Relaxed structures: InAl3P2As2

The amount of Se in InAl3P2As2 was varied, by putting it in place of one P atom (site 3 of 4) in cells of 64 and 16 atoms. In each cell the atoms and the lattice relaxed.

InAl3P2As2 (R3m), relaxed in r2SCAN (our DFT code):
{"group": "R3m", "cell": {"a": 4.019, "c": 78.767}, "sites": [["Al", "3a", 0, 0, 0.0012], ["Al", "3a", 0, 0, 0.1238], ["Al", "3a", 0, 0, 0.2488], ["Al", "3a", 0, 0, 0.3761], ["Al", "3a", 0, 0, 0.7511], ["Al", "3a", 0, 0, 0.8761], ["As", "3a", 0, 0, 0.0324], ["As", "3a", 0, 0, 0.4073], ["As", "3a", 0, 0, 0.5325], ["As", "3a", 0, 0, 0.6576], ["In", "3a", 0, 0, 0.4991], ["In", "3a", 0, 0, 0.6241], ["P", "3a", 0, 0, 0.1537], ["P", "3a", 0, 0, 0.2788], ["P", "3a", 0, 0, 0.7812], ["P", "3a", 0, 0, 0.9063]]}

InAl3P2As2 (R3m), relaxed in r2SCAN+D3(BJ)-ATM (our DFT code):
{"group": "R3m", "cell": {"a": 4.005, "c": 78.493}, "sites": [["Al", "3a", 0, 0, 0.1239], ["Al", "3a", 0, 0, 0.2489], ["Al", "3a", 0, 0, 0.6239], ["Al", "3a", 0, 0, 0.7512], ["Al", "3a", 0, 0, 0.8762], ["Al", "3a", 0, 0, 0.9988], ["As", "3a", 0, 0, 0.3424], ["As", "3a", 0, 0, 0.4675], ["As", "3a", 0, 0, 0.5927], ["As", "3a", 0, 0, 0.9676], ["In", "3a", 0, 0, 0.3758], ["In", "3a", 0, 0, 0.5009], ["P", "3a", 0, 0, 0.0937], ["P", "3a", 0, 0, 0.2188], ["P", "3a", 0, 0, 0.7212], ["P", "3a", 0, 0, 0.8463]]}

InAl3P2As2 (R3m), relaxed in HSE06 (our DFT code):
{"group": "R3m", "cell": {"a": 4.022, "c": 78.723}, "sites": [["Al", "3a", 0, 0, 0.1239], ["Al", "3a", 0, 0, 0.2489], ["Al", "3a", 0, 0, 0.6239], ["Al", "3a", 0, 0, 0.7512], ["Al", "3a", 0, 0, 0.8762], ["Al", "3a", 0, 0, 0.9989], ["As", "3a", 0, 0, 0.3425], ["As", "3a", 0, 0, 0.4675], ["As", "3a", 0, 0, 0.5926], ["As", "3a", 0, 0, 0.9676], ["In", "3a", 0, 0, 0.376], ["In", "3a", 0, 0, 0.501], ["P", "3a", 0, 0, 0.0937], ["P", "3a", 0, 0, 0.2187], ["P", "3a", 0, 0, 0.7212], ["P", "3a", 0, 0, 0.8462]]}

InAl3P2As2 (R3m), relaxed in LDA (CP2K):
{"group": "R3m", "cell": {"a": 3.984, "c": 78.021}, "sites": [["Al", "3a", 0, 0, 0.1239], ["Al", "3a", 0, 0, 0.2489], ["Al", "3a", 0, 0, 0.6239], ["Al", "3a", 0, 0, 0.7512], ["Al", "3a", 0, 0, 0.8762], ["Al", "3a", 0, 0, 0.9989], ["As", "3a", 0, 0, 0.3425], ["As", "3a", 0, 0, 0.4675], ["As", "3a", 0, 0, 0.5927], ["As", "3a", 0, 0, 0.9677], ["In", "3a", 0, 0, 0.3759], ["In", "3a", 0, 0, 0.5009], ["P", "3a", 0, 0, 0.0937], ["P", "3a", 0, 0, 0.2187], ["P", "3a", 0, 0, 0.7213], ["P", "3a", 0, 0, 0.8463]]}

Se substituting for P (site 3 of 4) in InAl3P2As2 (R3m), 6.25% Se, relaxed in r2SCAN (our DFT code):
{"group": "R3m", "cell": {"a": 8.047, "c": 78.787}, "sites": [["Al", "3a", 0, 0, 0.1233], ["Al", "3a", 0, 0, 0.2492], ["Al", "3a", 0, 0, 0.624], ["Al", "3a", 0, 0, 0.751], ["Al", "3a", 0, 0, 0.8783], ["Al", "3a", 0, 0, 0.9988], ["Al", "9b", 0.0002, 0.5001, 0.2493], ["Al", "9b", 0.0013, 0.5006, 0.8768], ["Al", "9b", 0.0013, 0.5007, 0.1235], ["Al", "9b", 0.1667, 0.3334, 0.9573], ["Al", "9b", 0.1667, 0.3334, 0.3322], ["Al", "9b", 0.1668, 0.3335, 0.0843], ["As", "3a", 0, 0, 0.3423], ["As", "3a", 0, 0, 0.4673], ["As", "3a", 0, 0, 0.5928], ["As", "3a", 0, 0, 0.9676], ["As", "9b", 0, 0.5, 0.9676], ["As", "9b", 0.0003, 0.5001, 0.4671], ["As", "9b", 0.1667, 0.3333, 0.6757], ["As", "9b", 0.1667, 0.3334, 0.9261], ["In", "3a", 0, 0, 0.3757], ["In", "3a", 0, 0, 0.5004], ["In", "9b", 0.1667, 0.3334, 0.7091], ["In", "9b", 0.1763, 0.3527, 0.8335], ["P", "3a", 0, 0, 0.0934], ["P", "3a", 0, 0, 0.219], ["P", "3a", 0, 0, 0.7212], ["P", "9b", 0.0012, 0.5006, 0.219], ["P", "9b", 0.1667, 0.3334, 0.4268], ["P", "9b", 0.1668, 0.3336, 0.0545], ["P", "9b", 0.1685, 0.337, 0.18], ["Se", "3a", 0, 0, 0.8467]]}

Se substituting for P (site 3 of 4) in InAl3P2As2 (R3m), 6.25% Se, relaxed in PBEsol (our DFT code):
{"group": "R3m", "cell": {"a": 8.036, "c": 78.554}, "sites": [["Al", "3a", 0, 0, 0.1233], ["Al", "3a", 0, 0, 0.2491], ["Al", "3a", 0, 0, 0.624], ["Al", "3a", 0, 0, 0.7511], ["Al", "3a", 0, 0, 0.8783], ["Al", "3a", 0, 0, 0.9989], ["Al", "9b", 0.0002, 0.5001, 0.2492], ["Al", "9b", 0.0011, 0.5005, 0.1235], ["Al", "9b", 0.0012, 0.5006, 0.8768], ["Al", "9b", 0.1667, 0.3334, 0.9573], ["Al", "9b", 0.1667, 0.3334, 0.3323], ["Al", "9b", 0.1668, 0.3337, 0.0844], ["As", "3a", 0, 0, 0.3425], ["As", "3a", 0, 0, 0.4673], ["As", "3a", 0, 0, 0.5928], ["As", "3a", 0, 0, 0.9676], ["As", "9b", 0, 0.5, 0.3425], ["As", "9b", 0, 0.5, 0.9676], ["As", "9b", 0.0003, 0.5001, 0.4671], ["As", "9b", 0.1667, 0.3334, 0.926], ["In", "3a", 0, 0, 0.3758], ["In", "3a", 0, 0, 0.5004], ["In", "9b", 0.1667, 0.3334, 0.7092], ["In", "9b", 0.1764, 0.3527, 0.8335], ["P", "3a", 0, 0, 0.0933], ["P", "3a", 0, 0, 0.2188], ["P", "3a", 0, 0, 0.7212], ["P", "9b", 0, 0.5, 0.0935], ["P", "9b", 0.0015, 0.5007, 0.2189], ["P", "9b", 0.1668, 0.3336, 0.0545], ["P", "9b", 0.1687, 0.3375, 0.18], ["Se", "3a", 0, 0, 0.8466]]}

Se substituting for P (site 3 of 4) in InAl3P2As2 (R3m), 6.25% Se, relaxed in r2SCAN+D3(BJ)-ATM (our DFT code):
{"group": "R3m", "cell": {"a": 8.018, "c": 78.492}, "sites": [["Al", "3a", 0, 0, 0.0012], ["Al", "3a", 0, 0, 0.1217], ["Al", "3a", 0, 0, 0.249], ["Al", "3a", 0, 0, 0.376], ["Al", "3a", 0, 0, 0.7508], ["Al", "3a", 0, 0, 0.8767], ["Al", "9b", 0.0001, 0.5, 0.376], ["Al", "9b", 0.0001, 0.5001, 0.0012], ["Al", "9b", 0.0002, 0.5001, 0.249], ["Al", "9b", 0.1667, 0.3335, 0.084], ["Al", "9b", 0.1673, 0.3346, 0.2099], ["Al", "9b", 0.1673, 0.3347, 0.4565], ["As", "3a", 0, 0, 0.0324], ["As", "3a", 0, 0, 0.4072], ["As", "3a", 0, 0, 0.5328], ["As", "3a", 0, 0, 0.6577], ["As", "9b", 0, 0.5, 0.4072], ["As", "9b", 0.1667, 0.3333, 0.991], ["As", "9b", 0.1667, 0.3334, 0.3657], ["As", "9b", 0.1668, 0.3337, 0.8663], ["In", "3a", 0, 0, 0.4996], ["In", "3a", 0, 0, 0.6243], ["In", "9b", 0.0001, 0.5, 0.6242], ["In", "9b", 0.0196, 0.5098, 0.4999], ["P", "3a", 0, 0, 0.2788], ["P", "3a", 0, 0, 0.781], ["P", "3a", 0, 0, 0.9066], ["P", "9b", 0, 0.5, 0.9065], ["P", "9b", 0.0002, 0.5001, 0.2788], ["P", "9b", 0.0038, 0.5019, 0.1533], ["P", "9b", 0.1673, 0.3346, 0.1144], ["Se", "3a", 0, 0, 0.1533]]}

Se substituting for P (site 3 of 4) in InAl3P2As2 (R3m), 6.25% Se, relaxed in HSE06 (our DFT code):
{"group": "R3m", "cell": {"a": 8.042, "c": 78.823}, "sites": [["Al", "3a", 0, 0, 0.0012], ["Al", "3a", 0, 0, 0.1218], ["Al", "3a", 0, 0, 0.2489], ["Al", "3a", 0, 0, 0.3761], ["Al", "3a", 0, 0, 0.7509], ["Al", "3a", 0, 0, 0.8764], ["Al", "9b", 0.0001, 0.5, 0.249], ["Al", "9b", 0.0001, 0.5, 0.3761], ["Al", "9b", 0.0005, 0.5002, 0.7509], ["Al", "9b", 0.1667, 0.3334, 0.3345], ["Al", "9b", 0.1667, 0.3334, 0.4566], ["Al", "9b", 0.1671, 0.3342, 0.2098], ["As", "3a", 0, 0, 0.0324], ["As", "3a", 0, 0, 0.4073], ["As", "3a", 0, 0, 0.5327], ["As", "3a", 0, 0, 0.6575], ["As", "9b", 0, 0.5, 0.6575], ["As", "9b", 0.0001, 0.5, 0.0324], ["As", "9b", 0.0002, 0.5001, 0.4073], ["As", "9b", 0.1671, 0.3341, 0.8661], ["In", "3a", 0, 0, 0.4994], ["In", "3a", 0, 0, 0.6241], ["In", "9b", 0.0227, 0.5113, 0.4999], ["In", "9b", 0.1667, 0.3334, 0.9575], ["P", "3a", 0, 0, 0.2788], ["P", "3a", 0, 0, 0.7811], ["P", "3a", 0, 0, 0.9065], ["P", "9b", 0, 0.5, 0.2788], ["P", "9b", 0.0044, 0.5022, 0.1533], ["P", "9b", "1/6", "1/3", 0.2398], ["P", "9b", 0.1671, 0.3342, 0.1144], ["Se", "3a", 0, 0, 0.1535]]}

Se substituting for P (site 3 of 4) in InAl3P2As2 (R3m), 6.25% Se, relaxed in LDA (CP2K):
{"group": "R3m", "cell": {"a": 7.978, "c": 78.004}, "sites": [["Al", "3a", 0, 0, 0.1233], ["Al", "3a", 0, 0, 0.2492], ["Al", "3a", 0, 0, 0.624], ["Al", "3a", 0, 0, 0.7511], ["Al", "3a", 0, 0, 0.8782], ["Al", "3a", 0, 0, 0.9989], ["Al", "9b", 0.0002, 0.5001, 0.2492], ["Al", "9b", 0.0011, 0.5006, 0.1235], ["Al", "9b", 0.0012, 0.5006, 0.8768], ["Al", "9b", 0.1667, 0.3334, 0.9573], ["Al", "9b", 0.1667, 0.3334, 0.3322], ["Al", "9b", 0.1668, 0.3336, 0.0844], ["As", "3a", 0, 0, 0.3424], ["As", "3a", 0, 0, 0.4672], ["As", "3a", 0, 0, 0.5928], ["As", "3a", 0, 0, 0.9676], ["As", "9b", 0, 0.5, 0.3424], ["As", "9b", 0.0002, 0.5001, 0.4671], ["As", "9b", 0.1667, 0.3333, 0.301], ["As", "9b", 0.1667, 0.3334, 0.9261], ["In", "3a", 0, 0, 0.3758], ["In", "3a", 0, 0, 0.5004], ["In", "9b", 0.1667, 0.3334, 0.7092], ["In", "9b", 0.1764, 0.3528, 0.8335], ["P", "3a", 0, 0, 0.0933], ["P", "3a", 0, 0, 0.2189], ["P", "3a", 0, 0, 0.7212], ["P", "9b", 0.0013, 0.5006, 0.2189], ["P", "9b", 0.1667, 0.3334, 0.4268], ["P", "9b", 0.1668, 0.3336, 0.0545], ["P", "9b", 0.1688, 0.3376, 0.1801], ["Se", "3a", 0, 0, 0.8466]]}

Se substituting for P (site 3 of 4) in InAl3P2As2 (R3m), 25% Se, relaxed in r2SCAN (our DFT code):
16
Lattice="4.012 0 0 -2.006 -3.4745 0 0 2.3163 -27.1235" pbc="T T T"
As 2.006 1.158 -26.406
In 2.006 1.158 -23.765
P 0 0 -22.817
Al 0 0 -20.453
P 2.006 -1.158 -19.728
Al 2.006 -1.158 -17.35
As 2.006 1.158 -16.526
In 2.006 1.158 -13.7
Se 0 0 -12.175
Al 0 0 -9.743
P 2.006 -1.158 -9.043
Al 2.006 -1.158 -6.654
As 0 -2.316 -5.834
Al 0 -2.316 -3.37
As 0 0 -2.554
Al 0 0 -0.089

Se substituting for P (site 3 of 4) in InAl3P2As2 (R3m), 25% Se, relaxed in PBEsol (our DFT code):
16
Lattice="4.0049 0 0 -2.0025 -3.4684 0 0 2.3123 -26.992" pbc="T T T"
As 2.002 1.156 -26.262
In 2.002 1.156 -23.634
P 0 0 -22.692
Al 0 0 -20.333
P 2.002 -1.156 -19.613
Al 2.002 -1.156 -17.244
As 2.002 1.156 -16.41
In 2.002 1.156 -13.645
Se 0 0 -12.157
Al 0 0 -9.713
P 2.002 -1.156 -9.032
Al 2.002 -1.156 -6.644
As 0 -2.312 -5.824
Al 0 -2.312 -3.362
As 0 0 -2.543
Al 0 0 -0.081

Se substituting for P (site 3 of 4) in InAl3P2As2 (R3m), 25% Se, relaxed in r2SCAN+D3(BJ)-ATM (our DFT code):
16
Lattice="3.996 0 0 -1.998 -3.4606 0 0 2.3071 -27.0209" pbc="T T T"
As 1.998 1.154 -26.305
In 1.998 1.154 -23.676
P 0 0 -22.727
Al 0 0 -20.371
P 1.998 -1.154 -19.648
Al 1.998 -1.154 -17.28
As 1.998 1.154 -16.457
In 1.998 1.154 -13.655
Se 0 0 -12.134
Al 0 0 -9.708
P 1.998 -1.154 -9.013
Al 1.998 -1.154 -6.632
As 0 -2.307 -5.814
Al 0 -2.307 -3.359
As 0 0 -2.545
Al 0 0 -0.089

Se substituting for P (site 3 of 4) in InAl3P2As2 (R3m), 25% Se, relaxed in HSE06 (our DFT code):
16
Lattice="4.0182 0 0 -2.0091 -3.4799 0 0 2.3199 -27.1034" pbc="T T T"
As 2.009 1.16 -26.381
In 2.009 1.16 -23.74
P 0 0 -22.804
Al 0 0 -20.438
P 2.009 -1.16 -19.718
Al 2.009 -1.16 -17.341
As 2.009 1.16 -16.507
In 2.009 1.16 -13.686
Se 0 0 -12.172
Al 0 0 -9.732
P 2.009 -1.16 -9.04
Al 2.009 -1.16 -6.652
As 0 -2.32 -5.834
Al 0 -2.32 -3.367
As 0 0 -2.553
Al 0 0 -0.085

Se substituting for P (site 3 of 4) in InAl3P2As2 (R3m), 25% Se, relaxed in LDA (CP2K):
16
Lattice="3.9755 0 0 -1.9878 -3.4429 0 0 2.2953 -26.7941" pbc="T T T"
As 1.988 1.148 -26.076
In 1.988 1.148 -23.465
P 0 0 -22.523
Al 0 0 -20.183
P 1.988 -1.148 -19.463
Al 1.988 -1.148 -17.11
As 1.988 1.148 -16.289
In 1.988 1.148 -13.545
Se 0 0 -12.073
Al 0 0 -9.645
P 1.988 -1.148 -8.964
Al 1.988 -1.148 -6.594
As 0 -2.295 -5.78
Al 0 -2.295 -3.338
As 0 0 -2.525
Al 0 0 -0.081
